Relaxed structures: GeSi7

Biaxial strain was applied to GeSi7 in the (001) plane. Positive strain is tensile. Indices refer to the conventional cell of the ordered crystal (Cm). On the cubic axes of the simpler crystal in which Si and Ge aren't told apart, (001) is of the type {311}. The atoms and the rest of the lattice relaxed, so that the only stress is the imposed one.

GeSi7 (Cm), relaxed in HSE06 (our DFT code):
{"group": "Cm", "cell": {"a": 12.818, "b": 3.867, "c": 6.693, "beta": 100.03}, "sites": [["Ge", "2a", 0.3124, 0.5, 0.9375], ["Si", "2a", 0.0621, 0, 0.6861], ["Si", "2a", 0.0629, 0.5, 0.1889], ["Si", "2a", 0.1221, 0.5, 0.8741], ["Si", "2a", 0.1257, 0, 0.3751], ["Si", "2a", 0.3126, 0, 0.4375], ["Si", "2a", 0.3755, 0.5, 0.6209], ["Si", "2a", 0.3766, 0, 0.1298]]}

GeSi7 (Cm), relaxed in PBEsol+SOC (our DFT code):
{"group": "Cm", "cell": {"a": 12.801, "b": 3.863, "c": 6.684, "beta": 100.04}, "sites": [["Ge", "2a", 0.1876, 0, 0.0625], ["Si", "2a", 0.1235, 0.5, 0.8703], ["Si", "2a", 0.1245, 0, 0.3791], ["Si", "2a", 0.1874, 0.5, 0.5624], ["Si", "2a", 0.3743, 0.5, 0.625], ["Si", "2a", 0.3778, 0, 0.1259], ["Si", "2a", 0.4371, 0, 0.8111], ["Si", "2a", 0.4379, 0.5, 0.3139]]}

GeSi7 (Cm), relaxed in LC-ωPBE (our DFT code):
{"group": "Cm", "cell": {"a": 12.692, "b": 3.821, "c": 6.631, "beta": 99.99}, "sites": [["Ge", "2a", 0.3124, 0.5, 0.9374], ["Si", "2a", 0.0622, 0, 0.6864], ["Si", "2a", 0.0628, 0.5, 0.1885], ["Si", "2a", 0.1229, 0.5, 0.8745], ["Si", "2a", 0.1255, 0, 0.3751], ["Si", "2a", 0.3126, 0, 0.4375], ["Si", "2a", 0.3754, 0.5, 0.6221], ["Si", "2a", 0.3762, 0, 0.1285]]}

GeSi7 (Cm), -0.8% biaxial strain in the (001) plane, relaxed in HSE06 (our DFT code):
{"group": "Cm", "cell": {"a": 12.716, "b": 3.836, "c": 6.72, "beta": 99.74}, "sites": [["Ge", "2a", 0.3126, 0.5, 0.9373], ["Si", "2a", 0.0623, 0, 0.6859], ["Si", "2a", 0.0631, 0.5, 0.1887], ["Si", "2a", 0.122, 0.5, 0.8744], ["Si", "2a", 0.1255, 0, 0.3753], ["Si", "2a", 0.3127, 0, 0.4373], ["Si", "2a", 0.3754, 0.5, 0.6212], ["Si", "2a", 0.3764, 0, 0.13]]}

GeSi7 (Cm), -0.8% biaxial strain in the (001) plane, relaxed in PBEsol (GPAW):
{"group": "Cm", "cell": {"a": 12.72, "b": 3.838, "c": 6.724, "beta": 99.74}, "sites": [["Ge", "2a", 0.3126, 0.5, 0.9372], ["Si", "2a", 0.0623, 0, 0.6858], ["Si", "2a", 0.0632, 0.5, 0.1888], ["Si", "2a", 0.1217, 0.5, 0.8743], ["Si", "2a", 0.1255, 0, 0.3753], ["Si", "2a", 0.3127, 0, 0.4374], ["Si", "2a", 0.3754, 0.5, 0.6209], ["Si", "2a", 0.3765, 0, 0.1304]]}

GeSi7 (Cm), -0.8% biaxial strain in the (001) plane, relaxed in r2SCAN (our DFT code):
{"group": "Cm", "cell": {"a": 12.721, "b": 3.838, "c": 6.722, "beta": 99.75}, "sites": [["Ge", "2a", 0.3126, 0.5, 0.9373], ["Si", "2a", 0.0623, 0, 0.6861], ["Si", "2a", 0.0631, 0.5, 0.1885], ["Si", "2a", 0.1222, 0.5, 0.8745], ["Si", "2a", 0.1254, 0, 0.3753], ["Si", "2a", 0.3127, 0, 0.4373], ["Si", "2a", 0.3754, 0.5, 0.6215], ["Si", "2a", 0.3763, 0, 0.1296]]}

GeSi7 (Cm), -0.8% biaxial strain in the (001) plane, relaxed in LC-ωPBE (our DFT code):
{"group": "Cm", "cell": {"a": 12.59, "b": 3.791, "c": 6.659, "beta": 99.69}, "sites": [["Ge", "2a", 0.3126, 0.5, 0.9371], ["Si", "2a", 0.0624, 0, 0.6862], ["Si", "2a", 0.063, 0.5, 0.1882], ["Si", "2a", 0.1227, 0.5, 0.8747], ["Si", "2a", 0.1254, 0, 0.3754], ["Si", "2a", 0.3127, 0, 0.4372], ["Si", "2a", 0.3753, 0.5, 0.6224], ["Si", "2a", 0.376, 0, 0.1287]]}

GeSi7 (Cm), -1.6% biaxial strain in the (001) plane, relaxed in HSE06 (our DFT code):
{"group": "Cm", "cell": {"a": 12.613, "b": 3.805, "c": 6.748, "beta": 99.46}, "sites": [["Ge", "2a", 0.3128, 0.5, 0.937], ["Si", "2a", 0.0625, 0, 0.6857], ["Si", "2a", 0.0633, 0.5, 0.1884], ["Si", "2a", 0.1218, 0.5, 0.8747], ["Si", "2a", 0.1253, 0, 0.3755], ["Si", "2a", 0.3129, 0, 0.4371], ["Si", "2a", 0.3752, 0.5, 0.6215], ["Si", "2a", 0.3762, 0, 0.1302]]}

GeSi7 (Cm), -1.6% biaxial strain in the (001) plane, relaxed in PBEsol (GPAW):
{"group": "Cm", "cell": {"a": 12.617, "b": 3.807, "c": 6.755, "beta": 99.44}, "sites": [["Ge", "2a", 0.3128, 0.5, 0.9369], ["Si", "2a", 0.0625, 0, 0.6856], ["Si", "2a", 0.0634, 0.5, 0.1885], ["Si", "2a", 0.1215, 0.5, 0.8746], ["Si", "2a", 0.1253, 0, 0.3755], ["Si", "2a", 0.3129, 0, 0.4371], ["Si", "2a", 0.3753, 0.5, 0.6212], ["Si", "2a", 0.3763, 0, 0.1306]]}

GeSi7 (Cm), -1.6% biaxial strain in the (001) plane, relaxed in r2SCAN (our DFT code):
{"group": "Cm", "cell": {"a": 12.618, "b": 3.807, "c": 6.749, "beta": 99.46}, "sites": [["Ge", "2a", 0.3128, 0.5, 0.937], ["Si", "2a", 0.0625, 0, 0.6859], ["Si", "2a", 0.0633, 0.5, 0.1882], ["Si", "2a", 0.122, 0.5, 0.8747], ["Si", "2a", 0.1252, 0, 0.3755], ["Si", "2a", 0.3129, 0, 0.4371], ["Si", "2a", 0.3752, 0.5, 0.6218], ["Si", "2a", 0.3761, 0, 0.1298]]}

GeSi7 (Cm), -1.6% biaxial strain in the (001) plane, relaxed in LC-ωPBE (our DFT code):
{"group": "Cm", "cell": {"a": 12.489, "b": 3.76, "c": 6.687, "beta": 99.4}, "sites": [["Ge", "2a", 0.3128, 0.5, 0.9369], ["Si", "2a", 0.0626, 0, 0.6859], ["Si", "2a", 0.0632, 0.5, 0.1879], ["Si", "2a", 0.1225, 0.5, 0.875], ["Si", "2a", 0.1251, 0, 0.3756], ["Si", "2a", 0.3129, 0, 0.437], ["Si", "2a", 0.3751, 0.5, 0.6227], ["Si", "2a", 0.3758, 0, 0.129]]}

GeSi7 (Cm), -2.4% biaxial strain in the (001) plane, relaxed in HSE06 (our DFT code):
{"group": "Cm", "cell": {"a": 12.511, "b": 3.774, "c": 6.777, "beta": 99.17}, "sites": [["Ge", "2a", 0.313, 0.5, 0.9367], ["Si", "2a", 0.0627, 0, 0.6855], ["Si", "2a", 0.0635, 0.5, 0.1881], ["Si", "2a", 0.1216, 0.5, 0.8749], ["Si", "2a", 0.1251, 0, 0.3758], ["Si", "2a", 0.3131, 0, 0.4368], ["Si", "2a", 0.375, 0.5, 0.6219], ["Si", "2a", 0.376, 0, 0.1304]]}

GeSi7 (Cm), -2.4% biaxial strain in the (001) plane, relaxed in PBEsol (GPAW):
{"group": "Cm", "cell": {"a": 12.515, "b": 3.776, "c": 6.786, "beta": 99.15}, "sites": [["Ge", "2a", 0.313, 0.5, 0.9365], ["Si", "2a", 0.0628, 0, 0.6853], ["Si", "2a", 0.0636, 0.5, 0.1881], ["Si", "2a", 0.1213, 0.5, 0.8749], ["Si", "2a", 0.1251, 0, 0.3758], ["Si", "2a", 0.3131, 0, 0.4368], ["Si", "2a", 0.3751, 0.5, 0.6216], ["Si", "2a", 0.3761, 0, 0.1309]]}

GeSi7 (Cm), -2.4% biaxial strain in the (001) plane, relaxed in r2SCAN (our DFT code):
{"group": "Cm", "cell": {"a": 12.516, "b": 3.776, "c": 6.778, "beta": 99.18}, "sites": [["Ge", "2a", 0.313, 0.5, 0.9367], ["Si", "2a", 0.0627, 0, 0.6856], ["Si", "2a", 0.0635, 0.5, 0.1879], ["Si", "2a", 0.1218, 0.5, 0.875], ["Si", "2a", 0.125, 0, 0.3757], ["Si", "2a", 0.3131, 0, 0.4368], ["Si", "2a", 0.375, 0.5, 0.6221], ["Si", "2a", 0.3759, 0, 0.13]]}

GeSi7 (Cm), -2.4% biaxial strain in the (001) plane, relaxed in PBEsol+SOC (our DFT code):
{"group": "Cm", "cell": {"a": 12.494, "b": 3.77, "c": 6.774, "beta": 99.15}, "sites": [["Ge", "2a", 0.3131, 0.5, 0.9366], ["Si", "2a", 0.0628, 0, 0.6855], ["Si", "2a", 0.0636, 0.5, 0.188], ["Si", "2a", 0.1216, 0.5, 0.875], ["Si", "2a", 0.125, 0, 0.3758], ["Si", "2a", 0.3131, 0, 0.4368], ["Si", "2a", 0.375, 0.5, 0.622], ["Si", "2a", 0.3759, 0, 0.1303]]}

GeSi7 (Cm), -2.4% biaxial strain in the (001) plane, relaxed in LC-ωPBE (our DFT code):
{"group": "Cm", "cell": {"a": 12.387, "b": 3.729, "c": 6.717, "beta": 99.12}, "sites": [["Ge", "2a", 0.313, 0.5, 0.9366], ["Si", "2a", 0.0628, 0, 0.6857], ["Si", "2a", 0.0634, 0.5, 0.1876], ["Si", "2a", 0.1223, 0.5, 0.8753], ["Si", "2a", 0.1249, 0, 0.3759], ["Si", "2a", 0.3131, 0, 0.4367], ["Si", "2a", 0.3749, 0.5, 0.623], ["Si", "2a", 0.3756, 0, 0.1292]]}

GeSi7 (Cm), -2.4% biaxial strain in the (001) plane, relaxed in LDA (CP2K):
{"group": "Cm", "cell": {"a": 12.385, "b": 3.737, "c": 6.711, "beta": 99.17}, "sites": [["Ge", "2a", 0.3131, 0.5, 0.9367], ["Si", "2a", 0.0628, 0, 0.6857], ["Si", "2a", 0.0634, 0.5, 0.1879], ["Si", "2a", 0.122, 0.5, 0.8751], ["Si", "2a", 0.125, 0, 0.3758], ["Si", "2a", 0.3131, 0, 0.4367], ["Si", "2a", 0.3749, 0.5, 0.6224], ["Si", "2a", 0.3757, 0, 0.1297]]}

GeSi7 (Cm), -2.4% biaxial strain in the (001) plane, other dimensions held, relaxed in HSE06 (our DFT code):
{"group": "Cm", "cell": {"a": 12.511, "b": 3.774, "c": 6.689, "beta": 99.8}, "sites": [["Ge", "2a", 0.3128, 0.5, 0.9367], ["Si", "2a", 0.0626, 0, 0.6856], ["Si", "2a", 0.0634, 0.5, 0.1882], ["Si", "2a", 0.1218, 0.5, 0.8749], ["Si", "2a", 0.1252, 0, 0.3757], ["Si", "2a", 0.3129, 0, 0.4369], ["Si", "2a", 0.3752, 0.5, 0.6217], ["Si", "2a", 0.3761, 0, 0.1303]]}

GeSi7 (Cm), -2.4% biaxial strain in the (001) plane, other dimensions held, relaxed in PBEsol (GPAW):
{"group": "Cm", "cell": {"a": 12.515, "b": 3.776, "c": 6.69, "beta": 99.81}, "sites": [["Ge", "2a", 0.3128, 0.5, 0.9365], ["Si", "2a", 0.0626, 0, 0.6854], ["Si", "2a", 0.0635, 0.5, 0.1884], ["Si", "2a", 0.1215, 0.5, 0.8749], ["Si", "2a", 0.1253, 0, 0.3758], ["Si", "2a", 0.3129, 0, 0.4369], ["Si", "2a", 0.3752, 0.5, 0.6214], ["Si", "2a", 0.3762, 0, 0.1308]]}

GeSi7 (Cm), -2.4% biaxial strain in the (001) plane, other dimensions held, relaxed in r2SCAN (our DFT code):
{"group": "Cm", "cell": {"a": 12.516, "b": 3.776, "c": 6.691, "beta": 99.8}, "sites": [["Ge", "2a", 0.3129, 0.5, 0.9367], ["Si", "2a", 0.0626, 0, 0.6857], ["Si", "2a", 0.0633, 0.5, 0.1881], ["Si", "2a", 0.122, 0.5, 0.875], ["Si", "2a", 0.1252, 0, 0.3757], ["Si", "2a", 0.3129, 0, 0.4369], ["Si", "2a", 0.3751, 0.5, 0.622], ["Si", "2a", 0.376, 0, 0.1299]]}

GeSi7 (Cm), -2.4% biaxial strain in the (001) plane, other dimensions held, relaxed in LC-ωPBE (our DFT code):
{"group": "Cm", "cell": {"a": 12.387, "b": 3.729, "c": 6.626, "beta": 99.75}, "sites": [["Ge", "2a", 0.3128, 0.5, 0.9366], ["Si", "2a", 0.0626, 0, 0.6858], ["Si", "2a", 0.0632, 0.5, 0.1878], ["Si", "2a", 0.1225, 0.5, 0.8752], ["Si", "2a", 0.1251, 0, 0.3759], ["Si", "2a", 0.3129, 0, 0.4368], ["Si", "2a", 0.375, 0.5, 0.6229], ["Si", "2a", 0.3757, 0, 0.1291]]}
